Crystal record: In9Al2GaN12 (P31m)

In9Al2GaN12 was derived from In3AlN4 (P3m1; itself made from InN by substitution) by replacing 33.3% of the Al by Ga in an ordered pattern.

Structure relaxed by PBEsol in the program Quantum ESPRESSO. Also run on that structure: the hybrid B3LYP (VASP). Relaxed separately: the machine-learned potential PET-OMat-S.

Computing times, on virtual CPUs of a shared server
Method | k-points | One run
PBEsol (Quantum ESPRESSO) | 5×5×2 | 4.3 min on 8 CPUs
rSCAN (VASP) | 5×5×2 | not given
B3LYP (VASP) | 3×3×1 | not given
PET-OMat-S | n/a | under 1 s on 1 CPU
One run is the wall time to compute the 24-atom cell from scratch, at fixed geometry with those k-points, plus any analysis of its bands, orbitals and charges, which differs between methods.

Trigonal, P31m (No. 157), with a = 5.936 Å, c = 11.184 Å
N 1a (0, 0, 0.5749), 2b (1/3, 2/3, 0.5789), 3c (0, 0.6576, 0.7936), 1a (0, 0, 0.0565), 2b (1/3, 2/3, 0.0576), 3c (0, 0.6666, 0.3178)
Ga 1a (0, 0, 0.7468)
Al 2b (1/3, 2/3, 0.7466)
In 3c (0, 0.6660, 0.9882), 1a (0, 0, 0.2491), 2b (1/3, 2/3, 0.2492), 3c (0, 0.6650, 0.5098)

Al has 4 N at 1.87 to 2.02 Å; In has 4 N at 2.12 to 2.18 Å; Ga has 4 N at 1.92 to 2.10 Å.

Method | Band gap (eV) | Formation energy (eV/atom) | Volume per atom (Å³) | Bulk modulus (GPa)
PBEsol | 0.14 | −0.260 | 14.22 | n/a
B3LYP | 1.67 | n/a | n/a | n/a
PET-OMat-S | n/a | −0.186 | 14.79 | 129

The PBEsol gap is so narrow that the bands may be crossed or inverted. Local-orbital LDA in the program CP2K disagrees on the formation energy, giving −0.439 eV/atom. The tight-binding model GFN1-xTB disagrees on the bulk modulus, giving 81 GPa.

At 0 K, PET-OMat-S finds no imaginary vibration at the zone centre.